Relaxed structures: TiSnF8

Sheets with different numbers of (010) layers were taken from layered TiSnF8, stacked as in the bulk. Indices refer to the conventional cell of the ordered crystal (Cmmm). On the tetragonal axes of the simpler crystal in which Ti and Sn aren't told apart, (010) is of the type {001}. Each sheet stands free in vacuum, and its atoms and in-plane lattice relaxed.

A sheet of TiSnF8 (Cmmm), 1 layer, unstable to distortion according to a learned potential, relaxed in PBE+D3(BJ) (VASP):
10
Lattice="5.7087 0 0 0 5.7084 0 0 0 16.789" pbc="T T F"
F 2.854 2.854 6.496
F 0 0 6.605
Ti 0 0 8.395
F 1.384 1.384 8.395
F 4.325 1.384 8.395
Sn 2.854 2.854 8.395
F 1.384 4.324 8.395
F 4.325 4.324 8.395
F 0 0 10.184
F 2.854 2.854 10.293

A sheet of TiSnF8 (Cmmm), 1 layer, unstable to distortion according to a learned potential, relaxed in LDA (CP2K):
10
Lattice="5.594 0 0 0 5.594 0 0 0 16.789" pbc="T T F"
F 2.797 2.797 6.542
F 0 0 6.639
Ti 0 0 8.395
F 1.357 1.357 8.395
F 4.237 1.357 8.395
Sn 2.797 2.797 8.395
F 1.357 4.237 8.395
F 4.237 4.237 8.395
F 0 0 10.15
F 2.797 2.797 10.247

A sheet of TiSnF8 (Cmmm), 2 layers, relaxed in PBE+D3(BJ) (VASP):
20
Lattice="5.7 0 0 0 5.7056 0 0 0 20.849" pbc="T T F"
F 2.85 2.853 6.471
F 0 0 6.574
Ti 0 0 8.358
F 1.384 1.382 8.35
F 4.316 1.382 8.35
Sn 2.85 2.853 8.37
F 1.384 4.324 8.35
F 4.316 4.324 8.35
F 0 0 10.161
F 2.85 2.853 10.275
F 0 2.853 10.574
F 2.85 0 10.688
Ti 2.85 0 12.491
F 1.466 1.382 12.499
F 4.234 1.382 12.499
Sn 0 2.853 12.479
F 1.466 4.324 12.499
F 4.234 4.324 12.499
F 2.85 0 14.275
F 0 2.853 14.378

A sheet of TiSnF8 (Cmmm), 2 layers, relaxed in LDA (CP2K):
20
Lattice="5.5728 0 0 0 5.5826 0 0 0 20.849" pbc="T T F"
F 2.786 2.791 6.713
F 0 0 6.804
F 1.355 1.351 8.542
F 4.218 1.351 8.542
F 1.355 4.232 8.542
F 4.218 4.232 8.542
Ti 0 0 8.552
Sn 2.786 2.791 8.567
F 0 0 10.334
F 0 2.791 10.414
F 2.786 2.791 10.435
F 2.786 0 10.515
Ti 2.786 0 12.297
F 1.432 1.351 12.307
F 4.141 1.351 12.307
Sn 0 2.791 12.282
F 1.432 4.232 12.307
F 4.141 4.232 12.307
F 2.786 0 14.045
F 0 2.791 14.136
